Relaxed structures: Nb2AsP

One point defect at a time was put into Nb2AsP: P vacancy (site 2 of 2); Nb vacancy (site 4 of 4). The perfect cell has 24 atoms. Its lattice was held, and the atoms relaxed.

A neutral P vacancy (site 2 of 2) in Nb2AsP (Cm), 24-atom cell, relaxed in r2SCAN (VASP):
23
Lattice="1.9143 3.3891 -6.5351 6.0505 -5.0837 -0.0142 -6.0505 -5.0837 0.0142" pbc="T T T"
Nb 4.674 -1.695 -5.822
Nb -1.337 -3.385 -5.748
Nb -1.354 -0.001 -5.742
Nb 1.391 -5.041 -4.857
Nb 1.374 -1.7 -4.837
Nb 1.373 1.662 -4.83
As 3.334 -3.353 -4.358
As 3.332 -0.032 -4.364
As -2.799 -1.697 -4.33
P 0.006 -3.424 -3.535
P -0.001 0.025 -3.53
Nb 3.752 -5.081 -2.423
Nb -2.299 -3.395 -2.418
Nb 3.711 -1.692 -2.414
Nb 0.534 -8.517 -1.657
Nb 0.539 -5.047 -1.665
Nb 0.525 -1.689 -1.681
P 2.33 -6.786 -1.138
P -3.694 -5.084 -1.08
P 2.35 -3.382 -1.107
As -0.862 -6.77 -0.299
As -0.878 -3.384 -0.251
As 5.153 -5.092 -0.235

A neutral P vacancy (site 2 of 2) in Nb2AsP (Cm), 24-atom cell, relaxed in PBEsol (GPAW):
23
Lattice="1.9053 3.3704 -6.503 5.9682 -5.0554 -0.0299 -5.9686 -5.0559 0.0297" pbc="T T T"
Nb 4.628 -1.684 -5.794
Nb -1.311 -3.365 -5.715
Nb -1.325 -0.005 -5.71
Nb 1.37 -5.025 -4.82
Nb 1.365 -1.691 -4.815
Nb 1.354 1.664 -4.799
As 3.3 -3.341 -4.341
As -2.742 -1.688 -4.298
As 3.297 -0.026 -4.347
P 0.012 -3.395 -3.514
P 0.005 0.015 -3.512
Nb 3.703 -5.055 -2.419
Nb -2.265 -3.374 -2.397
Nb 3.684 -1.683 -2.417
Nb 0.525 -8.46 -1.662
Nb 0.528 -5.028 -1.666
Nb 0.521 -1.68 -1.675
P 2.307 -6.747 -1.13
P -3.635 -5.057 -1.072
P 2.327 -3.364 -1.109
As -0.844 -6.737 -0.282
As 5.097 -5.061 -0.251
As -0.857 -3.364 -0.244

A neutral Nb vacancy (site 4 of 4) in Nb2AsP (Cm), 24-atom cell, relaxed in r2SCAN (VASP):
23
Lattice="1.9143 3.3891 -6.5351 6.0505 -5.0837 -0.0142 -6.0505 -5.0837 0.0142" pbc="T T T"
Nb -1.363 -3.365 -5.761
Nb -1.363 -0.022 -5.746
Nb 1.388 -5.08 -4.804
Nb 1.391 -1.684 -4.766
Nb 1.395 1.684 -4.828
As 3.36 -3.354 -4.414
As 3.371 -0.038 -4.416
As -2.779 -1.702 -4.341
P -0.032 -6.794 -3.485
P -0.016 -3.4 -3.55
P -0.018 0.023 -3.546
Nb 3.719 -5.069 -2.432
Nb -2.315 -3.411 -2.429
Nb 3.747 -1.683 -2.41
Nb 0.527 -8.472 -1.664
Nb 0.594 -5.11 -1.724
Nb 0.504 -1.673 -1.686
P 2.39 -6.841 -1.121
P -3.725 -5.082 -1.101
P 2.349 -3.324 -1.141
As 5.067 -5.087 -0.262
As -0.867 -6.752 -0.226
As -0.873 -3.41 -0.244

A neutral Nb vacancy (site 4 of 4) in Nb2AsP (Cm), 24-atom cell, relaxed in PBEsol (GPAW):
23
Lattice="1.9053 3.3704 -6.503 5.9682 -5.0554 -0.0299 -5.9686 -5.0559 0.0297" pbc="T T T"
Nb -1.327 -3.339 -5.72
Nb -1.328 -0.028 -5.711
Nb 1.38 -5.042 -4.785
Nb 1.384 1.667 -4.812
Nb 1.381 -1.673 -4.743
As 3.357 -3.307 -4.413
As 3.366 -0.06 -4.417
As -2.731 -1.694 -4.306
P -0.037 -6.759 -3.49
P 0 -3.375 -3.52
P -0.005 0.02 -3.519
Nb 3.673 -5.033 -2.443
Nb -2.279 -3.397 -2.41
Nb 3.693 -1.677 -2.395
Nb 0.509 -8.424 -1.654
Nb 0.583 -5.084 -1.716
Nb 0.49 -1.667 -1.668
P 2.368 -6.788 -1.11
P -3.676 -5.052 -1.085
P 2.326 -3.327 -1.123
As 4.967 -5.054 -0.263
As -0.847 -6.708 -0.22
As -0.853 -3.402 -0.244
